Sn3Ge5Si4 (Pm)

The starting structure is that of Si (Fd-3m), with 5/12 of the Si replaced by Ge and 1/4 of the Si replaced by Sn in one ordered arrangement.

Our DFT code relaxed the cell in r2SCAN, with our DFT code's soft PAW datasets, plane waves to 500 eV, Gaussian smearing of 0.1 eV. A copy was also relaxed with PBEsol (our DFT code) and the machine-learned potential PET-OMat-S.

Computing times, on virtual CPUs of a shared AMD EPYC server
Method | k-points | One run
r2SCAN (our DFT code) | 5×8×3 | 2.2 min on 1 CPU
r2SCAN (VASP) | 5×8×3 | not given
PBEsol (our DFT code) | 5×8×3 | 74 s on 1 CPU
LAK (VASP) | 5×8×3 | not given
HSE06 (our DFT code) | 5×8×3 | 83 s on 6 CPUs
PET-OMat-S | n/a | under 1 s on 1 CPU
One run is the wall time to compute the 12-atom cell from scratch, at fixed geometry with those k-points, plus any analysis of its bands, orbitals and charges, which differs between methods.

The hardness isn't simulated, but is estimated as 0.151 times the shear modulus, by Teter's empirical rule. In tests on known covalent crystals, that was typically within 20% of the measured hardness, and at times 50% off. It leaves out the hardening of real samples by alloying, dopants and other defects. The density of states is a broadened average over interpolated bands, and can be 20% or more from the value at the Fermi level itself.

The crystal is monoclinic (Pm). Its primitive cell in extended XYZ format, in Å:
12
Lattice="7.1187 0 0.0041 0 4.1054 0 0.0058 0 10.1044" pbc="T T T"
Si 3.566 2.053 7.745
Si 4.722 0 0.857
Si 5.884 2.053 1.561
Si 2.427 0 1.669
Ge 4.635 0 8.55
Ge 1.316 2.053 8.579
Ge 5.882 2.053 3.958
Ge 2.417 0 4.057
Ge 1.215 2.053 0.936
Sn 7.121 0 7.682
Sn 7.113 0 4.89
Sn 3.563 2.053 5.118

Formation energy (eV/atom): r2SCAN gives 0.088, PBEsol gives 0.081, PET-OMat-S gives 0.093
Bulk modulus (GPa): PBEsol gives 65, PET-OMat-S gives 56
Vickers hardness estimate (GPa): PBEsol gives 6.1, PET-OMat-S gives 5.4
Density of states within 0.4 eV of E_F (states/eV per atom): r2SCAN gives 0.05, PBEsol gives 0.09
Shear modulus (GPa): PBEsol gives 41, PET-OMat-S gives 36

At 0 K, PBEsol finds no imaginary vibration at the zone centre. In r2SCAN it is unstable against its elements.